Relaxed structures: HfZrSnSe6

In HfZrSnSe6, every Se atom was replaced by S or Te. Each began in the structure of HfZrSnSe6, and the atoms and the lattice relaxed within its symmetry.

HfZrSnSe6 (R-3), relaxed in r2SCAN+D3(BJ) (VASP):
{"group": "R-3", "cell": {"a": 6.567, "c": 37.39}, "sites": [["Hf", "6c", 0, 0, 0.3332], ["Se", "18f", 0.0002, 0.6654, 0.5425], ["Se", "18f", 0.0007, 0.6637, 0.0413], ["Sn", "6c", 0, 0, 0.1667], ["Zr", "3a", 0, 0, 0], ["Zr", "3b", 0, 0, 0.5]]}

HfZrSnSe6 (R-3), relaxed in rev-vdW-DF2 (VASP):
{"group": "R-3", "cell": {"a": 6.572, "c": 37.1}, "sites": [["Hf", "6c", 0, 0, 0.3332], ["Se", "18f", 0.0003, 0.6689, 0.5437], ["Se", "18f", 0.0008, 0.6642, 0.0422], ["Sn", "6c", 0, 0, 0.1667], ["Zr", "3a", 0, 0, 0], ["Zr", "3b", 0, 0, 0.5]]}

HfZrSnS6 (R-3), relaxed in rev-vdW-DF2 (VASP):
{"group": "R-3", "cell": {"a": 6.333, "c": 35.183}, "sites": [["Hf", "6c", 0, 0, 0.1668], ["S", "18f", 0.0002, 0.3345, 0.0424], ["S", "18f", 0.0006, 0.3366, 0.541], ["Sn", "6c", 0, 0, 0.3333], ["Zr", "3a", 0, 0, 0], ["Zr", "3b", 0, 0, 0.5]]}

HfZrSnTe6 (R-3), relaxed in rev-vdW-DF2 (VASP):
{"group": "R-3", "cell": {"a": 6.971, "c": 40.181}, "sites": [["Hf", "6c", 0, 0, 0.3333], ["Sn", "6c", 0, 0, 0.1671], ["Te", "18f", 0.0003, 0.6643, 0.0435], ["Te", "18f", 0.0019, 0.6809, 0.5455], ["Zr", "3a", 0, 0, 0], ["Zr", "3b", 0, 0, 0.5]]}

HfZrSnS6 (R-3), held on the lattice of HfZrSnSe6, relaxed in r2SCAN+D3(BJ) (VASP):
{"group": "R-3", "cell": {"a": 6.567, "c": 37.392}, "sites": [["Hf", "6c", 0, 0, 0.3333], ["S", "18f", 0, 0.6631, 0.5378], ["S", "18f", 0.0003, 0.6632, 0.0367], ["Sn", "6c", 0, 0, 0.1667], ["Zr", "3a", 0, 0, 0], ["Zr", "3b", 0, 0, 0.5]]}

HfZrSnS6 (R-3), held on the lattice of HfZrSnSe6, relaxed in rev-vdW-DF2 (VASP):
{"group": "R-3", "cell": {"a": 6.572, "c": 37.1}, "sites": [["Hf", "6c", 0, 0, 0.1667], ["S", "18f", 0, 0.3347, 0.0388], ["S", "18f", 0.0003, 0.3366, 0.5373], ["Sn", "6c", 0, 0, 0.3333], ["Zr", "3a", 0, 0, 0], ["Zr", "3b", 0, 0, 0.5]]}
